Relaxed structures: CuZn2As2O8

Films of CuZn2As2O8 with (001) faces were cut to different thicknesses. Each has the bulk's composition, and bare surfaces. The in-plane lattice was held at the bulk's, and all atoms relaxed.

CuZn2As2O8 (P-1), spin-polarized, relaxed in r2SCAN:
{"group": "P-1", "cell": {"a": 5.072, "b": 5.303, "c": 6.69, "alpha": 69.7, "beta": 86.9, "gamma": 67.94}, "sites": [["As", "2i", 0.1361, 0.1398, 0.7248], ["Cu", "1h", 0.5, 0.5, 0.5], ["O", "2i", 0.0905, 0.3457, 0.8785], ["O", "2i", 0.1836, 0.8716, 0.3334], ["O", "2i", 0.267, 0.2928, 0.4932], ["O", "2i", 0.3681, 0.8015, 0.8479], ["Zn", "2i", 0.2293, 0.2635, 0.1867]]}

CuZn2As2O8 (P-1), spin-polarized, relaxed in PBEsol:
{"group": "P-1", "cell": {"a": 5.077, "b": 5.308, "c": 6.726, "alpha": 69.6, "beta": 87.01, "gamma": 67.69}, "sites": [["As", "2i", 0.135, 0.1442, 0.7239], ["Cu", "1h", 0.5, 0.5, 0.5], ["O", "2i", 0.0886, 0.35, 0.8788], ["O", "2i", 0.1853, 0.871, 0.3348], ["O", "2i", 0.2666, 0.2965, 0.4909], ["O", "2i", 0.3698, 0.8032, 0.8491], ["Zn", "2i", 0.23, 0.2596, 0.1876]]}

The (001) surface of CuZn2As2O8 (P-1), 6.3 Å film, spin-polarized, relaxed in r2SCAN:
13
Lattice="5.3026 0.0119 0 -1.9151 4.6968 0 0 0 17.7567" pbc="T T F"
O 3.41 0.409 6.479
O 0.495 1.889 6.522
Zn 0.352 3.719 7.156
As 4.806 0.805 7.301
O -1.527 4.063 7.729
O 4.415 1.593 8.795
Cu 2.866 2.648 8.878
O 1.317 3.704 8.962
O 1.957 1.222 10.027
As 0.926 4.492 10.456
Zn 0.077 1.566 10.601
O -0.065 3.396 11.235
O 4.237 0.191 11.278

The (001) surface of CuZn2As2O8 (P-1), 6.3 Å film, spin-polarized, relaxed in PBEsol:
13
Lattice="5.3082 0.0001 0 -1.9275 4.6971 0 0 0 17.7567" pbc="T T F"
O 3.383 0.379 6.462
O 0.466 1.878 6.497
Zn 0.331 3.692 7.164
As 4.784 0.778 7.296
O -1.545 4.045 7.729
O 4.407 1.582 8.803
Cu 2.863 2.64 8.878
O 1.319 3.698 8.954
O 1.963 1.235 10.028
As 0.942 4.502 10.46
Zn 0.087 1.588 10.593
O 4.27 0.204 11.294
O -0.048 3.401 11.26

The (001) surface of CuZn2As2O8 (P-1), 12.6 Å film, spin-polarized, relaxed in r2SCAN:
26
Lattice="5.3026 0.0119 0 -1.9151 4.6968 0 0 0 24.0357" pbc="T T F"
O 3.427 0.413 6.5
O 0.502 1.86 6.562
Zn 0.358 3.707 7.105
As 4.815 0.784 7.356
O -1.512 4.03 7.737
O 4.423 1.534 8.868
Cu 2.885 2.628 8.878
O 1.321 3.686 8.914
O 1.893 1.221 9.92
As 0.783 4.464 10.338
Zn 0.058 1.522 10.789
O -0.292 3.429 11.076
O 4.046 0.109 11.294
O 0.642 1.068 12.742
O 3.066 2.444 12.96
Zn 2.716 4.351 13.247
As 1.991 1.409 13.698
O 0.88 4.652 14.116
O 1.453 2.187 15.121
Cu -0.112 3.245 15.158
O -1.649 4.339 15.168
O 4.285 1.843 16.299
As -0.126 0.392 16.68
Zn 2.415 2.166 16.931
O 1.261 0.763 17.536
O 2.271 4.013 17.474

The (001) surface of CuZn2As2O8 (P-1), 12.6 Å film, spin-polarized, relaxed in PBEsol:
26
Lattice="5.3082 0.0001 0 -1.9275 4.6971 0 0 0 24.0357" pbc="T T F"
O 3.388 0.369 6.471
O 0.459 1.834 6.527
Zn 0.323 3.665 7.101
As 4.779 0.742 7.342
O -1.542 3.997 7.725
O 4.402 1.506 8.867
Cu 2.871 2.604 8.865
O 1.313 3.665 8.892
O 1.881 1.213 9.904
As 0.782 4.455 10.329
Zn 0.062 1.519 10.776
O -0.295 3.414 11.081
O 4.063 0.106 11.295
O 0.628 1.059 12.741
O 3.058 2.448 12.955
Zn 2.701 4.343 13.26
As 1.982 1.407 13.707
O 0.883 4.649 14.132
O 1.45 2.197 15.144
Cu -0.108 3.258 15.17
O -1.639 4.356 15.168
O 4.305 1.865 16.31
As -0.089 0.423 16.694
Zn 2.44 2.196 16.935
O 2.305 4.028 17.509
O 1.302 0.796 17.564

The (001) surface of CuZn2As2O8 (P-1), 18.8 Å film, spin-polarized, relaxed in r2SCAN:
39
Lattice="5.3026 0.0119 0 -1.9151 4.6968 0 0 0 30.3146" pbc="T T F"
O 3.433 0.414 6.514
O 0.508 1.858 6.572
Zn 0.364 3.706 7.113
As 4.821 0.784 7.37
O -1.505 4.029 7.748
O 4.432 1.533 8.882
Cu 2.895 2.628 8.888
O 1.325 3.681 8.922
O 1.904 1.221 9.933
As 0.794 4.463 10.345
Zn 0.076 1.525 10.811
O -0.278 3.431 11.093
O 4.069 0.099 11.289
O 0.646 1.068 12.77
O 3.059 2.417 12.986
Zn 2.72 4.327 13.217
As 1.992 1.387 13.745
O 0.89 4.62 14.121
O -1.647 4.318 15.124
O 1.462 2.131 15.191
Cu -0.093 3.225 15.157
O 4.228 1.841 16.194
As 5.04 0.377 16.57
Zn 2.397 2.134 17.098
O 2.058 4.044 17.329
O 1.084 0.684 17.545
O 2.964 1.665 19.025
O 0.093 3.018 19.222
Zn 1.654 0.227 19.504
As 4.324 1.998 19.969
O -0.174 0.532 20.382
O 2.601 0.232 21.432
O 3.792 2.78 21.392
Cu 2.223 3.833 21.427
O 1.32 2.42 22.566
As 2.212 0.98 22.945
Zn -0.549 2.743 23.201
O -0.693 4.591 23.742
O 3.599 1.351 23.801

The (001) surface of CuZn2As2O8 (P-1), 18.8 Å film, spin-polarized, relaxed in PBEsol:
39
Lattice="5.3082 0.0001 0 -1.9275 4.6971 0 0 0 30.3146" pbc="T T F"
O 3.404 0.377 6.473
O 0.475 1.839 6.529
Zn 0.338 3.672 7.097
As 4.795 0.749 7.346
O -1.525 4.003 7.727
O 4.418 1.51 8.872
Cu 2.888 2.609 8.866
O 1.325 3.664 8.888
O 1.899 1.218 9.91
As 0.798 4.457 10.324
Zn 0.088 1.523 10.795
O -0.275 3.419 11.086
O 4.092 0.094 11.278
O 0.625 1.055 12.76
O 3.045 2.409 12.974
Zn 2.697 4.312 13.214
As 1.976 1.375 13.747
O 0.883 4.604 14.125
O -1.647 4.317 15.108
O 1.447 2.127 15.207
Cu -0.1 3.222 15.157
O 4.225 1.84 16.19
As 5.06 0.372 16.568
Zn 2.412 2.133 17.1
O 2.064 4.035 17.341
O 1.103 0.692 17.555
O 2.944 1.653 19.037
O 0.076 3.025 19.229
Zn 1.64 0.224 19.519
As 4.311 1.988 19.991
O -0.171 0.529 20.405
O 2.618 0.237 21.442
O 3.783 2.78 21.427
Cu 2.22 3.835 21.449
O 1.326 2.441 22.588
As 2.241 0.998 22.969
Zn -0.538 2.772 23.218
O 3.632 1.37 23.841
O -0.675 4.605 23.786
